AgSn2SbBr8 (P4mm)

AgSn2SbBr8 was derived from CuSn2SbCl8 (P4mm; itself made from PbSnF4 by substitution) by replacing Cl by Br, then replacing Cu by Ag.

rev-vdW-DF2: plane-wave DFT (VASP), gave the structure

Computing times, on virtual CPUs of a shared server
Method | k-points | One run
rev-vdW-DF2 (VASP) | 6×6×2 | not given
r2SCAN (GPAW) | 6×6×2 | 41 min on 8 CPUs
One run is the wall time to compute the 12-atom cell from scratch, at fixed geometry with those k-points, plus any analysis of its bands, orbitals and charges, which differs between methods.

An atom moved by 1.3 Å as the cell relaxed, so its bonds may not be those that it was built with. A machine-learned potential finds that this structure, once disturbed, distorts and gains at least 116 meV per atom. The density of states is a broadened average over interpolated bands, and can be 20% or more from the value at the Fermi level itself. The orbitals' densities at the program's own Fermi level add up to more than the rev-vdW-DF2 density of states. Two such values in three are over 10% too low, and some by half. The formation energy's elemental references include the Br2 molecule.

Property | rev-vdW-DF2
Formation energy (eV/atom) | −0.650
Volume per atom (Å³) | 40.67
Density of states within 0.4 eV of E_F (states/eV per atom) | 0.18

It has no band gap in rev-vdW-DF2, and the states at the Fermi level are mainly Br p and Sb p. With 8×8×3 k-points in place of 6×6×2, rev-vdW-DF2 gives a density of states within 0.4 eV of E_F of 0.21 states/eV per atom.

The crystal is tetragonal (P4mm). Its primitive cell in extended XYZ format, in Å:
12
Lattice="5.6134 0 0 0 5.6134 0 0 0 15.4881" pbc="T T T"
Br 0 0 4.84
Br 2.807 2.807 10.853
Br 2.807 0 7.586
Br 0 2.807 7.586
Br 0 2.807 2.103
Br 2.807 0 2.103
Br 2.807 0 13.836
Br 0 2.807 13.836
Ag 2.807 2.807 8.243
Sn 0 0 1.073
Sn 2.807 2.807 13.553
Sb 0 0 7.317